Relaxed structures: Ti3S2Se4

In Ti3S2Se4, every Ti atom was replaced by Zr or Sn. Each began in the structure of Ti3S2Se4, and the atoms and the lattice relaxed within its symmetry.

Ti3S2Se4 (P3m1), relaxed in LDA (CP2K):
{"group": "P3m1", "cell": {"a": 3.402, "c": 17.232}, "sites": [["S", "1b", "1/3", "2/3", 0.42], ["S", "1b", "1/3", "2/3", 0.7486], ["Se", "1b", "1/3", "2/3", 0.0872], ["Se", "1c", "2/3", "1/3", 0.2497], ["Se", "1c", "2/3", "1/3", 0.5783], ["Se", "1c", "2/3", "1/3", 0.9064], ["Ti", "1a", 0, 0, 0.3422], ["Ti", "1a", 0, 0, 0.6707], ["Ti", "1a", 0, 0, 0.9969]]}

Zr3S2Se4 (P3m1), relaxed in rVV10 (our DFT code):
{"group": "P3m1", "cell": {"a": 3.781, "c": 18.202}, "sites": [["S", "1b", "1/3", "2/3", 0.4174], ["S", "1b", "1/3", "2/3", 0.7467], ["Se", "1b", "1/3", "2/3", 0.0867], ["Se", "1c", "2/3", "1/3", 0.2506], ["Se", "1c", "2/3", "1/3", 0.58], ["Se", "1c", "2/3", "1/3", 0.9092], ["Zr", "1a", 0, 0, 0.3411], ["Zr", "1a", 0, 0, 0.6704], ["Zr", "1a", 0, 0, 0.998]]}

Zr3S2Se4 (P3m1), relaxed in LDA (CP2K):
{"group": "P3m1", "cell": {"a": 3.661, "c": 17.69}, "sites": [["S", "1b", "1/3", "2/3", 0.4193], ["S", "1b", "1/3", "2/3", 0.7485], ["Se", "1b", "1/3", "2/3", 0.0882], ["Se", "1c", "2/3", "1/3", 0.2492], ["Se", "1c", "2/3", "1/3", 0.5784], ["Se", "1c", "2/3", "1/3", 0.9076], ["Zr", "1a", 0, 0, 0.341], ["Zr", "1a", 0, 0, 0.6701], ["Zr", "1a", 0, 0, 0.9978]]}

Sn3S2Se4 (P3m1), relaxed in LDA (CP2K):
{"group": "P3m1", "cell": {"a": 3.751, "c": 17.408}, "sites": [["S", "1b", "1/3", "2/3", 0.424], ["S", "1b", "1/3", "2/3", 0.7511], ["Se", "1b", "1/3", "2/3", 0.0864], ["Se", "1c", "2/3", "1/3", 0.2509], ["Se", "1c", "2/3", "1/3", 0.5782], ["Se", "1c", "2/3", "1/3", 0.9044], ["Sn", "1a", 0, 0, 0.3413], ["Sn", "1a", 0, 0, 0.6684], ["Sn", "1a", 0, 0, 0.9951]]}

Zr3S2Se4 (P3m1), held on the lattice of Ti3S2Se4, relaxed in r2SCAN+D3(BJ) (our DFT code):
{"group": "P3m1", "cell": {"a": 3.489, "c": 17.853}, "sites": [["S", "1b", "1/3", "2/3", 0.4239], ["S", "1b", "1/3", "2/3", 0.7532], ["Se", "1b", "1/3", "2/3", 0.0923], ["Se", "1c", "2/3", "1/3", 0.245], ["Se", "1c", "2/3", "1/3", 0.5744], ["Se", "1c", "2/3", "1/3", 0.9034], ["Zr", "1a", 0, 0, 0.3404], ["Zr", "1a", 0, 0, 0.6696], ["Zr", "1a", 0, 0, 0.9978]]}

Zr3S2Se4 (P3m1), held on the lattice of Ti3S2Se4, relaxed in rVV10 (our DFT code):
{"group": "P3m1", "cell": {"a": 3.527, "c": 17.988}, "sites": [["S", "1b", "1/3", "2/3", 0.4247], ["S", "1b", "1/3", "2/3", 0.7536], ["Se", "1b", "1/3", "2/3", 0.0933], ["Se", "1c", "2/3", "1/3", 0.2445], ["Se", "1c", "2/3", "1/3", 0.5734], ["Se", "1c", "2/3", "1/3", 0.9021], ["Zr", "1a", 0, 0, 0.341], ["Zr", "1a", 0, 0, 0.6698], ["Zr", "1a", 0, 0, 0.9977]]}

Zr3S2Se4 (P3m1), held on the lattice of Ti3S2Se4, relaxed in LDA (CP2K):
{"group": "P3m1", "cell": {"a": 3.402, "c": 17.231}, "sites": [["S", "1b", "1/3", "2/3", 0.4283], ["S", "1b", "1/3", "2/3", 0.7572], ["Se", "1b", "1/3", "2/3", 0.0967], ["Se", "1c", "2/3", "1/3", 0.2409], ["Se", "1c", "2/3", "1/3", 0.5699], ["Se", "1c", "2/3", "1/3", 0.8989], ["Zr", "1a", 0, 0, 0.3408], ["Zr", "1a", 0, 0, 0.6696], ["Zr", "1a", 0, 0, 0.9977]]}
